Relaxed structures from a DFT study of interstitial C in HfSiO4 (I41/amd)

They can include metastable forms and reference structures, such as a clean host or a free molecule. Learned potentials proposed many of the starting structures, and made any amorphous part.

A periodic cell (16 Hf, 64 O and 16 Si atoms), relaxed in DD-RSH-CAM:
96
Lattice="6.5812 -6.5812 5.9708 6.5812 6.5812 5.9708 -6.5812 -6.5812 5.9708" pbc="T T T"
O -1.205 -1.645 2.657
O 1.205 -1.645 2.657
Si 0 -1.645 3.732
Hf 3.291 1.645 3.732
O 3.291 -2.85 4.149
O 3.291 -0.44 4.149
O 0 -2.85 4.807
O 0 -0.441 4.807
Hf 0 -4.936 5.224
Si 3.291 -1.645 5.224
O -4.496 -4.936 5.642
O -2.086 -4.936 5.642
O 2.086 -4.936 5.642
O 4.495 -4.936 5.642
O 2.086 1.645 5.642
O 4.495 1.645 5.642
O 2.086 -1.645 6.3
O 4.495 -1.645 6.3
Si -3.291 -4.936 6.717
Si 3.291 -4.936 6.717
Hf 0 -1.645 6.717
Hf 6.581 -1.645 6.717
Si 3.291 1.645 6.717
Hf 6.581 4.936 6.717
O 0 -6.141 7.135
O 6.581 -6.141 7.135
O 0 -3.731 7.135
O 6.581 -3.731 7.135
O 6.581 0.44 7.135
O 6.581 2.85 7.135
O -3.291 -6.141 7.792
O 3.29 -6.141 7.792
O -3.291 -3.731 7.792
O 3.291 -3.731 7.792
O 3.291 0.44 7.792
O 3.291 2.85 7.792
Hf -3.291 -8.227 8.21
Hf 3.291 -8.227 8.21
Si 0 -4.936 8.21
Si 6.581 -4.936 8.21
Hf 3.291 -1.645 8.21
Si 6.581 1.645 8.21
O -1.205 -8.227 8.627
O 1.205 -8.227 8.627
O -1.205 -1.645 8.627
O 1.205 -1.645 8.627
O 5.376 -1.645 8.627
O 7.786 -1.645 8.627
O -1.205 -4.936 9.285
O 1.205 -4.936 9.285
O 5.376 -4.936 9.285
O 7.786 -4.936 9.285
O 5.376 1.645 9.285
O 7.786 1.645 9.285
Si 0 -8.227 9.703
Hf 3.291 -4.936 9.703
Si 0 -1.645 9.703
Si 6.581 -1.645 9.702
Hf 3.291 1.645 9.703
Hf 9.872 1.645 9.703
O 3.291 -9.431 10.12
O 3.291 -7.022 10.12
O 3.291 -2.85 10.12
O 9.872 -2.85 10.12
O 3.291 -0.44 10.12
O 9.872 -0.44 10.12
O 0 -9.432 10.778
O 0 -7.022 10.778
O 0 -2.85 10.778
O 6.581 -2.85 10.778
O 0 -0.44 10.778
O 6.581 -0.441 10.778
Hf 0 -11.517 11.195
Si 3.291 -8.226 11.195
Hf 0 -4.936 11.195
Hf 6.581 -4.936 11.195
Si 3.291 -1.645 11.195
Si 9.872 -1.645 11.195
O 2.086 -4.936 11.613
O 4.496 -4.936 11.613
O 2.086 -8.226 12.27
O 4.496 -8.226 12.27
O 2.086 -1.645 12.27
O 4.496 -1.645 12.27
O 8.667 -1.645 12.27
O 11.077 -1.645 12.27
Si 3.291 -4.936 12.688
Hf 6.581 -1.645 12.688
O 6.581 -6.141 13.105
O 6.581 -3.731 13.105
O 3.29 -6.141 13.763
O 3.291 -3.731 13.763
Hf 3.291 -8.227 14.181
Si 6.581 -4.936 14.181
O 5.376 -4.936 15.256
O 7.786 -4.936 15.256

A periodic cell (1 C, 16 Hf, 64 O and 16 Si atoms, charge +4), relaxed in DD-RSH-CAM:
97
Lattice="6.5812 -6.5812 5.9708 6.5812 6.5812 5.9708 -6.5812 -6.5812 5.9708" pbc="T T T"
O -1.153 -1.652 2.652
O 1.243 -1.594 2.671
Hf 3.162 1.797 3.716
Si 0.039 -1.628 3.751
O 3.301 -2.827 4.077
O 3.72 -0.431 4.231
O 0.031 -2.831 4.829
O 0.023 -0.416 4.816
Hf 0.047 -4.912 5.234
Si 3.359 -1.749 5.249
O -4.489 -4.975 5.574
O 2.106 -4.9 5.634
O 2.108 1.676 5.62
O 4.528 1.717 5.579
O -2.062 -5.007 5.664
O 4.503 -4.933 5.661
O 4.573 -1.807 6.286
O 2.133 -1.595 6.252
Si -3.312 -4.975 6.701
Si 3.286 -4.942 6.728
Hf 0.01 -1.631 6.717
Si 3.342 1.669 6.687
Hf 6.574 4.947 6.718
Hf 6.622 -1.58 6.755
O 0.188 -6.18 7.122
O 6.595 -3.716 7.082
O 6.567 -6.133 7.152
O -0.038 -3.745 7.163
O 6.635 0.483 7.17
O 6.644 2.886 7.168
O -3.387 -6.156 7.814
O 3.271 -6.153 7.796
O -3.283 -3.748 7.783
O 3.266 -3.742 7.796
O 3.323 0.463 7.771
O 3.413 2.855 7.785
Hf -3.36 -8.307 8.05
Hf 3.407 -8.238 8.208
Si 0.108 -4.973 8.165
Si 6.558 -4.891 8.195
Hf 3.3 -1.661 8.192
Si 6.65 1.678 8.243
O -1.263 -7.997 8.519
O 1.211 -1.661 8.594
O -1.2 -1.629 8.618
O 5.396 -1.6 8.597
O 7.799 -1.624 8.6
O 1.267 -8.696 8.799
O -1.214 -5.35 9.164
O 1.174 -4.9 9.346
O 5.369 -4.903 9.269
O 7.759 -4.899 9.279
O 5.449 1.668 9.316
O 7.838 1.68 9.309
C 0.929 -9.619 9.533
Si -1.272 -6.938 9.688
Hf 3.3 -4.951 9.686
Si 0.012 -1.652 9.675
Si 6.594 -1.618 9.672
Hf 3.46 1.628 9.693
Hf 9.882 1.63 9.714
O 3.36 -9.471 10.149
O 3.287 -7.058 10.076
O 3.29 -2.86 10.076
O 9.865 -2.808 10.113
O 3.256 -0.439 10.064
O 9.853 -0.422 10.14
O 0.304 -9.566 10.597
O 6.595 -2.826 10.741
O -0.205 -6.938 10.848
O -0.047 -2.85 10.761
O 0.07 -0.438 10.751
O 6.589 -0.426 10.762
Si 3.264 -1.651 11.125
Si 3.315 -8.229 11.19
Hf 6.563 -4.921 11.16
Si 9.85 -1.613 11.221
Hf -0.043 -11.634 11.301
Hf 0.096 -4.842 11.319
O 2.12 -4.955 11.624
O 4.514 -5.004 11.58
O 2.084 -8.209 12.239
O 2.063 -1.69 12.217
O 4.466 -1.631 12.194
O 4.51 -8.199 12.276
O 8.663 -1.664 12.326
O 11.09 -1.611 12.265
Hf 6.535 -1.622 12.576
Si 3.337 -4.977 12.675
O 6.389 -3.676 13.035
O 6.668 -6.103 13.137
O 3.357 -3.757 13.726
O 3.325 -6.147 13.779
Si 6.45 -4.862 14.093
Hf 3.312 -8.202 14.161
O 7.761 -4.343 15.11
O 5.423 -4.973 15.3

A periodic cell (1 C, 16 Hf, 64 O and 16 Si atoms, charge +3, net moment 1 μB), relaxed in DD-RSH-CAM:
97
Lattice="6.5812 -6.5812 5.9708 6.5812 6.5812 5.9708 -6.5812 -6.5812 5.9708" pbc="T T T"
O -1.163 -1.653 2.645
O 1.234 -1.592 2.66
Si 0.03 -1.636 3.741
Hf 3.151 1.808 3.723
O 3.287 -2.806 4.072
O 3.698 -0.402 4.254
O 0.031 -2.834 4.82
O 0.02 -0.422 4.795
Hf 0.032 -4.923 5.216
Si 3.352 -1.74 5.254
O -4.47 -4.959 5.629
O 2.118 -4.904 5.629
O 4.527 -4.925 5.634
O 2.115 1.638 5.61
O 4.531 1.753 5.583
O -2.053 -5 5.677
O 4.569 -1.809 6.282
O 2.125 -1.596 6.254
Si -3.282 -4.968 6.725
Si 3.315 -4.943 6.708
Hf 0.004 -1.622 6.709
Si 3.343 1.659 6.688
Hf 6.568 4.962 6.707
Hf 6.624 -1.595 6.755
O 0.174 -6.189 7.12
O 6.587 -6.131 7.12
O 6.613 -3.712 7.057
O -0.024 -3.748 7.16
O 6.631 0.479 7.176
O 6.643 2.887 7.172
O 3.388 0.429 7.733
O -3.369 -6.156 7.83
O 3.292 -6.154 7.783
O -3.266 -3.739 7.801
O 3.279 -3.744 7.784
O 3.317 2.847 7.787
Hf -3.372 -8.311 8.049
Hf 3.395 -8.241 8.22
Si 0.117 -4.977 8.158
Si 6.565 -4.893 8.164
Hf 3.307 -1.656 8.193
Si 6.625 1.676 8.254
O -1.301 -7.981 8.544
O 1.213 -1.654 8.595
O -1.201 -1.646 8.617
O 5.403 -1.632 8.601
O 7.803 -1.635 8.61
O 1.198 -8.408 8.817
O -1.219 -5.325 9.159
O 5.376 -4.906 9.246
O 1.183 -4.916 9.339
O 7.76 -4.895 9.265
O 5.416 1.673 9.31
O 7.831 1.672 9.308
C 0.581 -9.26 9.459
Si -1.306 -6.899 9.695
Hf 3.318 -4.949 9.672
Si 0.013 -1.661 9.672
Si 6.597 -1.635 9.682
Hf 3.339 1.62 9.693
Hf 9.909 1.638 9.712
O 3.326 -9.45 10.124
O 3.316 -7.041 10.087
O 3.288 -2.871 10.075
O 9.851 -2.801 10.118
O 3.294 -0.458 10.071
O 9.868 -0.418 10.138
O 0.31 -9.427 10.646
O -0.032 -2.867 10.75
O 6.598 -2.839 10.759
O 0.022 -0.474 10.774
O 6.592 -0.442 10.768
O -0.234 -6.911 10.851
Si 3.283 -1.665 11.128
Hf 0.032 -11.62 11.186
Si 3.309 -8.228 11.185
Hf 6.571 -4.936 11.189
Si 9.855 -1.607 11.222
Hf 0.106 -4.84 11.335
O 2.129 -4.962 11.628
O 4.522 -4.959 11.577
O 2.07 -1.685 12.209
O 4.479 -1.668 12.209
O 2.094 -8.182 12.253
O 4.508 -8.22 12.267
O 8.668 -1.65 12.324
O 11.085 -1.635 12.272
Hf 6.562 -1.652 12.599
Si 3.35 -4.971 12.677
O 6.584 -6.126 13.086
O 6.574 -3.716 13.076
O 3.341 -3.752 13.727
O 3.342 -6.144 13.776
Hf 3.314 -8.193 14.161
Si 6.607 -4.923 14.166
O 7.837 -5 15.223
O 5.425 -4.924 15.273

A periodic cell (1 C, 16 Hf, 64 O and 16 Si atoms, charge +2), relaxed in DD-RSH-CAM:
97
Lattice="6.5812 -6.5812 5.9708 6.5812 6.5812 5.9708 -6.5812 -6.5812 5.9708" pbc="T T T"
O -1.194 -1.643 2.662
O 1.216 -1.579 2.672
Hf 3.157 1.802 3.729
Si 0.006 -1.621 3.753
O 3.274 -2.8 4.07
O 3.714 -0.401 4.264
O 0.025 -2.813 4.832
O 0.01 -0.403 4.813
Hf 0.039 -4.89 5.22
Si 3.35 -1.737 5.254
O 2.122 -4.897 5.629
O 2.134 1.631 5.604
O 4.54 1.757 5.592
O -4.456 -4.969 5.655
O -2.04 -5.004 5.691
O 4.528 -4.937 5.654
O 4.572 -1.831 6.272
O 2.128 -1.578 6.26
Si -3.266 -4.969 6.739
Si 3.31 -4.948 6.716
Hf 6.63 -1.612 6.718
Hf 0.007 -1.505 6.743
Si 3.349 1.642 6.693
Hf 6.548 4.97 6.727
O 0.181 -6.158 7.12
O 6.59 -6.129 7.139
O 6.621 -3.705 7.062
O -0.023 -3.708 7.176
O 6.635 0.477 7.172
O 6.64 2.887 7.173
O 3.426 0.406 7.721
O -3.365 -6.153 7.846
O 3.271 -6.162 7.788
O -3.245 -3.737 7.808
O 3.274 -3.746 7.788
O 3.289 2.825 7.794
Hf -3.38 -8.31 8.051
Hf 3.318 -8.263 8.232
Si 0.119 -4.947 8.158
Si 6.567 -4.886 8.173
Hf 3.315 -1.657 8.196
Si 6.631 1.673 8.256
O -1.32 -7.972 8.525
O -1.195 -1.607 8.621
O 1.219 -1.634 8.612
O 5.409 -1.622 8.581
O 7.811 -1.615 8.595
O 1.144 -8.544 8.723
O -1.208 -5.327 9.169
O 5.368 -4.9 9.239
C 0.522 -9.526 9.288
O 1.184 -4.907 9.345
O 7.769 -4.885 9.265
O 5.422 1.679 9.311
O 7.842 1.686 9.303
Si -1.287 -6.912 9.689
Hf 3.317 -4.96 9.674
Si 0.013 -1.643 9.684
Si 6.601 -1.607 9.665
Hf 3.328 1.596 9.711
Hf 9.936 1.639 9.718
O 3.331 -9.465 10.131
O 3.274 -7.054 10.086
O 3.284 -2.882 10.08
O 9.866 -2.801 10.113
O 3.324 -0.477 10.076
O 9.876 -0.419 10.137
O 0.316 -9.515 10.551
O -0.043 -2.872 10.738
O 6.603 -2.815 10.722
O -0.221 -6.921 10.849
O 0.002 -0.492 10.816
O 6.597 -0.414 10.754
Si 3.282 -1.679 11.135
Hf 0.044 -11.616 11.187
Si 3.302 -8.24 11.183
Hf 6.568 -4.913 11.222
Si 9.864 -1.609 11.217
Hf 0.105 -4.839 11.332
O 2.123 -4.957 11.638
O 4.502 -4.983 11.56
O 2.064 -1.693 12.214
O 4.472 -1.667 12.214
O 2.096 -8.203 12.257
O 4.505 -8.195 12.266
O 11.073 -1.652 12.287
O 8.668 -1.64 12.3
Hf 6.573 -1.636 12.594
Si 3.351 -4.974 12.678
O 6.527 -3.685 12.943
O 6.615 -6.003 13.135
O 3.36 -3.751 13.724
O 3.33 -6.144 13.777
Hf 3.316 -8.189 14.159
Si 6.671 -4.672 14.265
O 7.891 -5.191 15.266
O 5.418 -4.952 15.298

A periodic cell (1 C, 16 Hf, 64 O and 16 Si atoms, charge +1, net moment 1 μB), relaxed in DD-RSH-CAM:
97
Lattice="6.5812 -6.5812 5.9708 6.5812 6.5812 5.9708 -6.5812 -6.5812 5.9708" pbc="T T T"
O 0.079 0.062 0.833
C 0.61 0.2 2.018
O -1.248 -1.705 2.598
O 1.06 -1.021 2.59
Si -0.145 -1.495 3.723
Hf 3.33 1.685 3.774
O 3.208 -2.806 4.097
O 3.306 -0.414 4.137
O 0.076 -2.753 4.696
O -0.123 -0.335 4.82
Hf 0.012 -4.902 5.191
Si 3.276 -1.625 5.207
O -4.494 -4.969 5.64
O -2.08 -4.911 5.631
O 2.105 -4.924 5.632
O 4.518 -4.945 5.629
O 4.531 1.652 5.647
O 2.113 1.598 5.722
O 4.491 -1.685 6.274
O 2.076 -1.597 6.276
Hf 6.464 4.682 6.441
Si -3.286 -4.93 6.713
Si 3.316 -4.939 6.71
Hf 6.565 -1.707 6.732
Hf -0.013 -1.621 6.666
Si 3.333 1.625 6.748
O 0.002 -6.125 7.103
O 6.62 -3.861 7.149
O 0.012 -3.722 7.079
O 6.574 0.374 7.133
O 6.626 2.776 7.112
O -3.264 -6.131 7.798
O 3.341 -6.147 7.784
O -3.306 -3.728 7.786
O 3.302 -3.736 7.787
O 3.358 0.423 7.822
O 3.312 2.842 7.806
Hf -3.225 -8.2 8.19
Hf 3.258 -8.239 8.201
Si 0.016 -4.921 8.174
Hf 3.281 -1.658 8.204
Si 6.586 1.581 8.204
Si 6.722 -4.732 8.492
O -1.233 -1.706 8.513
O 1.198 -1.699 8.546
O -1.212 -8.243 8.63
O 1.19 -8.235 8.624
O 5.364 -1.679 8.623
O 7.759 -1.684 8.644
O -1.185 -4.955 9.258
O 1.221 -4.966 9.251
O 7.791 1.633 9.272
O 5.386 1.652 9.276
O 5.403 -4.762 9.398
O 7.853 -4.485 9.577
Si -0.032 -1.711 9.566
Si -0.001 -8.281 9.705
Hf 3.315 -4.927 9.708
Si 6.551 -1.614 9.719
Hf 3.304 1.634 9.713
Hf 9.865 1.649 9.693
O 3.243 -9.437 10.108
O 3.286 -7.023 10.102
O 3.262 -2.857 10.117
O 9.911 -2.829 10.1
O 3.255 -0.455 10.13
O 9.839 -0.428 10.095
O -0.04 -2.944 10.636
O -0.08 -0.518 10.609
O -0.002 -9.481 10.786
O -0.011 -7.078 10.777
O 6.568 -0.377 10.751
O 6.492 -2.753 10.869
Hf 0.025 -5.05 11.145
Hf 0.013 -11.579 11.151
Si 3.259 -8.231 11.177
Si 3.249 -1.663 11.201
Si 9.819 -1.632 11.162
Hf 6.58 -4.835 11.321
O 2.072 -4.958 11.598
O 4.48 -4.903 11.648
O 4.479 -8.242 12.224
O 11.025 -1.686 12.225
O 2.059 -8.229 12.265
O 2.045 -1.731 12.278
O 4.459 -1.612 12.287
O 8.631 -1.632 12.253
Si 3.264 -4.926 12.695
Hf 6.565 -1.598 12.684
O 6.573 -6.135 13.133
O 6.589 -3.706 13.152
O 3.274 -6.136 13.761
O 3.249 -3.715 13.768
Hf 3.267 -8.229 14.148
Si 6.582 -4.935 14.202
O 7.788 -4.955 15.267
O 5.369 -4.916 15.257

A periodic cell (1 C, 16 Hf, 64 O and 16 Si atoms), relaxed in DD-RSH-CAM:
97
Lattice="6.5812 -6.5812 5.9708 6.5812 6.5812 5.9708 -6.5812 -6.5812 5.9708" pbc="T T T"
O 1.238 -1.868 2.745
O -1.249 -1.913 2.754
Si -0.007 -1.7 3.762
Hf 3.295 1.663 3.752
O 3.292 -0.434 4.136
O 3.333 -2.851 4.162
O -0.012 -0.428 4.753
O 0.008 -2.865 4.88
Si 3.302 -1.636 5.22
Hf 0.002 -4.941 5.254
O -4.508 -4.903 5.599
O 4.523 -4.92 5.611
O 4.51 1.633 5.645
O -2.098 -4.951 5.661
O 2.108 -4.956 5.659
O 2.099 1.626 5.67
O 2.093 -1.627 6.281
O 4.504 -1.628 6.301
O 6.656 -6.388 6.45
Si -3.328 -4.93 6.708
Si 3.335 -4.932 6.711
Hf -0.002 -1.67 6.703
Hf 6.58 -1.646 6.712
Si 3.308 1.635 6.73
Hf 6.577 4.721 6.881
O 0.002 -6.143 7.147
O 0.004 -3.754 7.118
O 6.58 -3.747 7.105
O 6.583 2.716 7.13
O 6.58 0.366 7.163
C 6.549 -6.382 7.688
O -3.389 -6.131 7.796
O 3.395 -6.129 7.804
O -3.315 -3.729 7.789
O 3.311 -3.727 7.786
O 3.302 0.436 7.811
O 3.328 2.849 7.788
Hf -3.291 -8.243 8.216
Hf 3.292 -8.243 8.222
Si -0.001 -4.929 8.21
Hf 3.276 -1.651 8.209
Si 6.582 1.549 8.247
Si 6.566 -4.688 8.385
O -1.214 -1.771 8.545
O -1.206 -8.197 8.61
O 1.205 -8.196 8.61
O 1.208 -1.758 8.55
O 5.373 -1.668 8.646
O 7.788 -1.669 8.644
O -1.207 -4.915 9.283
O 1.203 -4.914 9.285
O 5.377 1.608 9.311
O 7.788 1.609 9.311
O 5.347 -4.698 9.41
O 7.8 -4.73 9.395
Si -0.006 -1.61 9.619
Si -0.001 -8.168 9.679
Hf 3.28 -4.916 9.729
Si 6.581 -1.635 9.715
Hf 9.871 1.65 9.705
Hf 3.296 1.652 9.706
O 3.24 -9.432 10.13
O 3.291 -7.015 10.109
O 3.249 -2.848 10.139
O 9.909 -2.85 10.143
O 3.239 -0.442 10.129
O 9.921 -0.444 10.124
O -0.024 -0.166 10.202
O 0 -9.354 10.768
O -0.002 -6.968 10.756
O 6.587 -2.811 10.818
O -0.003 -2.735 10.797
O 6.583 -0.425 10.784
Hf 0.006 -11.43 10.982
Si 3.275 -8.219 11.19
Hf -0.002 -4.926 11.175
Si 3.252 -1.643 11.213
Si 9.912 -1.64 11.213
Hf 6.577 -4.913 11.252
O 4.478 -4.952 11.647
O 2.067 -4.949 11.618
O 4.486 -8.217 12.25
O 2.074 -8.208 12.271
O 2.064 -1.671 12.311
O 11.106 -1.65 12.309
O 4.476 -1.627 12.272
O 8.693 -1.624 12.277
Si 3.268 -4.946 12.704
Hf 6.582 -1.63 12.669
O 6.577 -6.141 13.109
O 6.584 -3.715 13.052
O 3.278 -6.147 13.782
O 3.247 -3.733 13.764
Si 6.579 -4.906 14.14
Hf 3.302 -8.233 14.175
O 5.346 -4.75 15.162
O 7.815 -4.762 15.162

A periodic cell (1 C, 16 Hf, 64 O and 16 Si atoms, charge -1, net moment 1 μB), relaxed in DD-RSH-CAM:
97
Lattice="6.5812 -6.5812 5.9708 6.5812 6.5812 5.9708 -6.5812 -6.5812 5.9708" pbc="T T T"
O 1.159 -1.741 2.655
O -1.233 -1.616 2.654
Si -0.027 -1.657 3.728
Hf 3.325 1.618 3.721
O 3.259 -2.876 4.203
O 3.181 -0.445 4.237
O -0.051 -2.853 4.815
O -0.002 -0.445 4.797
Hf -0.049 -4.928 5.236
Si 3.243 -1.665 5.263
O -4.577 -4.657 5.48
O -2.154 -4.856 5.588
O 2.048 -4.934 5.642
O 4.465 -4.933 5.632
O 4.48 1.624 5.643
O 2.063 1.654 5.646
O 2.047 -1.68 6.346
O 4.465 -1.643 6.321
Si -3.426 -4.78 6.594
Si 3.261 -4.929 6.707
Hf -0.032 -1.642 6.718
Hf 6.556 -1.636 6.711
Si 3.27 1.642 6.707
Hf 6.598 4.939 6.726
O 6.59 -6.119 7.116
O -0.031 -3.722 7.128
O 6.554 -3.711 7.141
O 6.575 0.437 7.132
O 6.534 2.843 7.129
O 0.011 -6.126 7.158
C -3.696 -6.249 7.556
O 3.279 -6.133 7.78
O -3.283 -3.685 7.772
O 3.28 -3.724 7.78
O 3.261 0.441 7.787
O 3.281 2.856 7.774
O -2.449 -6.262 8.139
Hf -3.293 -8.216 8.232
Hf 3.284 -8.205 8.195
Si -0.004 -4.907 8.227
Si 6.587 -4.923 8.206
Hf 3.265 -1.642 8.226
Si 6.555 1.643 8.206
O -1.167 -8.375 8.62
O 1.22 -8.215 8.636
O -1.229 -1.624 8.631
O 1.178 -1.65 8.638
O 5.356 -1.614 8.629
O 7.766 -1.629 8.629
O 1.233 -4.921 9.269
O 5.368 -4.945 9.27
O 7.767 -4.878 9.308
O 5.347 1.638 9.272
O 7.753 1.645 9.289
O -1.129 -4.748 9.379
Si 0.004 -8.235 9.699
Hf 3.29 -4.92 9.695
Si -0.025 -1.629 9.711
Si 6.559 -1.627 9.705
Hf 3.253 1.681 9.66
Hf 9.834 1.657 9.693
O 3.306 -9.382 10.075
O 3.277 -6.984 10.12
O 3.315 -2.834 10.085
O 9.861 -2.849 10.116
O 3.228 -0.418 10.142
O 9.846 -0.435 10.118
O -0.038 -7.005 10.749
O -0.021 -9.414 10.798
O -0.031 -2.817 10.799
O 6.556 -2.834 10.773
O -0.01 -0.408 10.767
O 6.551 -0.424 10.785
Hf -0.046 -11.495 11.165
Si 3.274 -8.199 11.178
Hf 0.002 -4.903 11.196
Hf 6.575 -4.928 11.174
Si 3.257 -1.652 11.197
Si 9.855 -1.646 11.191
O 2.077 -4.923 11.607
O 4.484 -4.923 11.608
O 2.062 -8.216 12.248
O 2.02 -1.829 12.196
O 4.474 -8.206 12.259
O 4.477 -1.662 12.254
O 8.645 -1.643 12.263
O 11.063 -1.634 12.264
Si 3.279 -4.933 12.686
Hf 6.547 -1.644 12.7
O 6.538 -6.147 13.088
O 6.568 -3.738 13.067
O 3.267 -6.152 13.747
O 3.272 -3.758 13.783
Si 6.54 -4.933 14.149
Hf 3.271 -8.214 14.184
O 5.345 -4.928 15.239
O 7.751 -4.932 15.199

A periodic cell (1 C, 16 Hf, 64 O and 16 Si atoms, charge -2), relaxed in DD-RSH-CAM:
97
Lattice="6.5812 -6.5812 5.9708 6.5812 6.5812 5.9708 -6.5812 -6.5812 5.9708" pbc="T T T"
O 1.152 -1.744 2.651
O -1.236 -1.615 2.655
Hf 3.274 1.531 3.554
Si -0.026 -1.652 3.725
O 3.265 -2.902 4.218
O 3.197 -0.476 4.247
O -0.056 -2.846 4.813
O -0.001 -0.439 4.793
Hf -0.048 -4.927 5.235
Si 3.249 -1.689 5.265
O -4.567 -4.687 5.482
O -2.15 -4.905 5.585
O 2.05 -4.934 5.643
O 4.469 -4.941 5.642
O 2.048 1.632 5.662
O 4.524 1.601 5.702
O 2.048 -1.69 6.345
O 4.468 -1.662 6.33
Si -3.42 -4.85 6.613
Si 3.26 -4.936 6.708
Hf -0.031 -1.636 6.718
Hf 6.559 -1.631 6.71
Si 3.274 1.628 6.691
Hf 6.6 4.939 6.729
O 6.584 -6.116 7.129
O -0.033 -3.719 7.119
O 6.543 -3.71 7.134
O 6.591 0.431 7.145
O 6.546 2.847 7.135
O 0.051 -6.119 7.151
C -3.749 -6.179 7.696
O -3.239 -3.645 7.695
O 3.273 -6.146 7.772
O 3.274 -3.731 7.782
O 3.253 0.434 7.794
O 3.272 2.845 7.773
O -2.343 -6.261 8.146
Hf 3.284 -8.221 8.18
Hf -3.284 -8.139 8.225
Si -0.006 -4.901 8.226
Si 6.558 -4.913 8.211
Hf 3.263 -1.642 8.225
Si 6.559 1.645 8.205
O -1.15 -8.389 8.616
O 1.228 -8.217 8.639
O -1.222 -1.613 8.629
O 1.178 -1.649 8.642
O 5.353 -1.615 8.635
O 7.759 -1.635 8.624
O 1.238 -4.923 9.26
O 5.329 -4.947 9.259
O 7.692 -4.798 9.345
O 5.348 1.643 9.267
O 7.75 1.65 9.292
O -1.11 -4.702 9.381
Si 0.009 -8.236 9.7
Hf 3.275 -4.923 9.704
Si -0.025 -1.624 9.713
Si 6.558 -1.624 9.705
Hf 3.253 1.677 9.66
Hf 9.835 1.661 9.687
O 3.312 -9.385 10.08
O 3.273 -6.992 10.113
O 3.309 -2.832 10.091
O 9.85 -2.847 10.078
O 3.226 -0.422 10.133
O 9.848 -0.431 10.126
O -0.013 -9.415 10.796
O -0.033 -7.008 10.75
O -0.019 -2.804 10.807
O 6.534 -2.816 10.788
O -0.008 -0.404 10.768
O 6.559 -0.417 10.778
Hf -0.038 -11.493 11.168
Si 3.276 -8.2 11.178
Hf -0.035 -4.894 11.193
Hf 6.583 -4.913 11.182
Si 9.854 -1.668 11.172
Si 3.255 -1.643 11.198
O 2.069 -4.923 11.608
O 4.477 -4.923 11.612
O 2.061 -8.208 12.243
O 4.483 -8.181 12.247
O 2.022 -1.808 12.198
O 4.48 -1.646 12.245
O 8.646 -1.659 12.252
O 11.06 -1.65 12.253
Si 3.27 -4.924 12.689
Hf 6.547 -1.638 12.702
O 6.533 -6.147 13.097
O 6.565 -3.736 13.074
O 3.262 -6.148 13.747
O 3.267 -3.749 13.782
Hf 3.273 -8.226 14.19
Si 6.538 -4.931 14.153
O 5.346 -4.929 15.244
O 7.75 -4.93 15.2

A periodic cell (1 C, 16 Hf, 64 O and 16 Si atoms, charge +1, atomic moments summing to 0.6 μB), relaxed in r2SCAN:
97
Lattice="6.5812 -6.5812 5.9708 6.5812 6.5812 5.9708 -6.5812 -6.5812 5.9708" pbc="T T T"
O -1.231 -1.675 2.686
O 1.197 -1.663 2.681
Si -0.016 -1.629 3.768
Hf 3.312 1.643 3.757
O 3.268 -2.849 4.138
O 3.306 -0.426 4.151
O 0.002 -2.845 4.841
O -0.011 -0.417 4.865
Hf 0.02 -4.89 5.224
Si 3.286 -1.638 5.229
O 4.551 -5.027 5.624
O 2.116 -4.902 5.617
O 4.53 1.643 5.641
O -4.449 -4.972 5.68
O -2.036 -4.925 5.657
O 2.09 1.628 5.685
O 4.506 -1.679 6.306
O 2.07 -1.618 6.317
Si 3.336 -4.954 6.706
Hf -0.013 -1.61 6.745
Si 3.32 1.64 6.736
Si -3.236 -4.92 6.75
Hf 6.573 -1.702 6.768
Hf 6.56 4.828 6.766
O 0.103 -6.051 7.035
O 6.582 0.381 7.127
O 6.593 2.806 7.133
O 0.016 -3.661 7.157
O 6.621 -6.242 7.263
O 6.667 -3.784 7.301
O 3.322 -6.157 7.798
O -3.349 -6.129 7.813
O -3.257 -3.705 7.82
O 3.326 -3.736 7.783
O 3.338 0.423 7.81
O 3.288 2.858 7.816
Hf -3.33 -8.187 8.167
Hf 3.267 -8.22 8.214
Si 0.031 -4.907 8.194
Hf 3.28 -1.658 8.203
Si 6.582 1.593 8.209
O -1.285 -7.748 8.339
Si 6.614 -4.997 8.337
O 1.195 -8.051 8.531
O -1.22 -1.665 8.635
O 5.36 -1.663 8.617
O 1.207 -1.637 8.631
O 7.811 -1.62 8.63
O -1.191 -4.977 9.273
O 1.228 -4.973 9.295
O 5.379 1.641 9.293
O 7.805 1.631 9.287
Si -0.145 -8.016 9.43
O 5.374 -4.988 9.36
O 7.823 -4.996 9.399
Hf 3.302 -4.949 9.71
Si -0.004 -1.717 9.707
Si 6.581 -1.644 9.683
Hf 3.322 1.633 9.717
Hf 9.815 1.669 9.715
C -0.617 -9.665 9.91
O 3.238 -9.451 10.127
O 3.284 -7.015 10.124
O 3.219 -2.881 10.086
O 9.888 -2.857 10.121
O 3.274 -0.438 10.108
O 9.917 -0.416 10.112
O 6.575 -0.408 10.742
O -0.035 -7.138 10.784
O 0.008 -2.931 10.784
O 6.593 -2.855 10.755
O -0.051 -0.508 10.798
O -0.078 -9.793 11.108
Si 3.268 -8.23 11.202
Hf 0.019 -5.003 11.184
Hf 6.592 -4.911 11.248
Si 3.248 -1.669 11.165
Si 9.897 -1.636 11.192
Hf 0.118 -11.769 11.463
O 2.078 -4.981 11.634
O 4.517 -4.883 11.629
O 4.484 -1.704 12.192
O 8.67 -1.614 12.245
O 2.054 -8.234 12.286
O 4.491 -8.216 12.283
O 11.099 -1.67 12.292
O 2.04 -1.639 12.269
Hf 6.577 -1.548 12.58
Si 3.306 -4.915 12.702
O 6.701 -3.619 13.09
O 6.492 -6.07 13.208
O 3.382 -6.107 13.817
O 3.272 -3.692 13.776
Hf 3.296 -8.222 14.185
Si 6.716 -4.799 14.185
O 7.826 -5.008 15.324
O 5.491 -4.325 15.316
